Relaxed structures: Ta4Cr2C3

One point defect at a time was put into Ta4Cr2C3: Cr vacancy (site 1 of 2); Cr interstitial. The perfect cell has 36 atoms. Its lattice was held, and the atoms relaxed.

A neutral Cr vacancy (site 1 of 2) in Ta4Cr2C3 (P3m1), 36-atom cell, relaxed in r2SCAN:
{"group": "P3m1", "cell": {"a": 6.086, "c": 14.0}, "sites": [["C", "1b", "1/3", "2/3", 0.3408], ["C", "1b", "1/3", "2/3", 0.6648], ["C", "1b", "1/3", "2/3", 0.9797], ["C", "3d", 0.3327, 0.1663, 0.3403], ["C", "3d", 0.3343, 0.1672, 0.6616], ["C", "3d", 0.3456, 0.1728, 0.9827], ["Cr", "1a", 0, 0, 0.5911], ["Cr", "3d", 0.5006, 0.0012, 0.5939], ["Cr", "3d", 0.5047, 0.0094, 0.9157], ["Ta", "1a", 0, 0, 0.2495], ["Ta", "1c", "2/3", "1/3", 0.0817], ["Ta", "1c", "2/3", "1/3", 0.4311], ["Ta", "1c", "2/3", "1/3", 0.7552], ["Ta", "3d", 0.0011, 0.5005, 0.2494], ["Ta", "3d", 0.1643, 0.3285, 0.0697], ["Ta", "3d", 0.1645, 0.3289, 0.7529], ["Ta", "3d", 0.1664, 0.3328, 0.4312]]}

A neutral Cr vacancy (site 1 of 2) in Ta4Cr2C3 (P3m1), 36-atom cell, relaxed in PBEsol:
{"group": "P3m1", "cell": {"a": 6.055, "c": 13.943}, "sites": [["C", "1b", "1/3", "2/3", 0.3408], ["C", "1b", "1/3", "2/3", 0.6645], ["C", "1b", "1/3", "2/3", 0.9796], ["C", "3d", 0.3327, 0.1663, 0.3404], ["C", "3d", 0.334, 0.167, 0.6617], ["C", "3d", 0.3438, 0.1719, 0.9819], ["Cr", "1a", 0, 0, 0.592], ["Cr", "3d", 0.5003, 0.0006, 0.5941], ["Cr", "3d", 0.5044, 0.0089, 0.9155], ["Ta", "1a", 0, 0, 0.2498], ["Ta", "1c", "2/3", "1/3", 0.081], ["Ta", "1c", "2/3", "1/3", 0.4311], ["Ta", "1c", "2/3", "1/3", 0.7548], ["Ta", "3d", 0.001, 0.5005, 0.2496], ["Ta", "3d", 0.1644, 0.3288, 0.0697], ["Ta", "3d", 0.165, 0.3301, 0.7533], ["Ta", "3d", 0.1664, 0.3329, 0.4314]]}

A neutral Cr interstitial in Ta4Cr2C3 (P3m1), 36-atom cell, relaxed in r2SCAN (doubtful: the result may have an error that comes from the set-up or the analysis):
{"group": "P3m1", "cell": {"a": 6.086, "c": 14.0}, "sites": [["C", "1b", "1/3", "2/3", 0.3433], ["C", "1b", "1/3", "2/3", 0.6532], ["C", "1b", "1/3", "2/3", 0.9945], ["C", "3d", 0.3271, 0.1635, 0.992], ["C", "3d", 0.3334, 0.1667, 0.3429], ["C", "3d", 0.3418, 0.1709, 0.656], ["Cr", "1a", 0, 0, 0.5902], ["Cr", "1a", 0, 0, 0.9168], ["Cr", "1b", "1/3", "2/3", 0.8578], ["Cr", "3d", 0.0016, 0.5008, 0.5894], ["Cr", "3d", 0.5218, 0.0435, 0.921], ["Ta", "1a", 0, 0, 0.2527], ["Ta", "1c", "2/3", "1/3", 0.0854], ["Ta", "1c", "2/3", "1/3", 0.4319], ["Ta", "1c", "2/3", "1/3", 0.7518], ["Ta", "3d", 0.0009, 0.5005, 0.2539], ["Ta", "3d", 0.1623, 0.3246, 0.7446], ["Ta", "3d", 0.1665, 0.333, 0.4321], ["Ta", "3d", 0.1668, 0.3336, 0.0802]]}

A neutral Cr interstitial in Ta4Cr2C3 (P3m1), 36-atom cell, relaxed in PBEsol (doubtful: the result may have an error that comes from the set-up or the analysis):
{"group": "P3m1", "cell": {"a": 6.055, "c": 13.943}, "sites": [["C", "1b", "1/3", "2/3", 0.3434], ["C", "1b", "1/3", "2/3", 0.6541], ["C", "1b", "1/3", "2/3", 0.993], ["C", "3d", 0.3269, 0.1634, 0.992], ["C", "3d", 0.3334, 0.1667, 0.3429], ["C", "3d", 0.3414, 0.1707, 0.6554], ["Cr", "1a", 0, 0, 0.59], ["Cr", "1a", 0, 0, 0.9175], ["Cr", "1b", "1/3", "2/3", 0.8558], ["Cr", "3d", 0.002, 0.501, 0.5895], ["Cr", "3d", 0.5207, 0.0413, 0.9217], ["Ta", "1a", 0, 0, 0.2529], ["Ta", "1c", "2/3", "1/3", 0.085], ["Ta", "1c", "2/3", "1/3", 0.4322], ["Ta", "1c", "2/3", "1/3", 0.7513], ["Ta", "3d", 0.0009, 0.5004, 0.2542], ["Ta", "3d", 0.1616, 0.3232, 0.7447], ["Ta", "3d", 0.1665, 0.333, 0.4322], ["Ta", "3d", 0.1669, 0.3338, 0.0803]]}
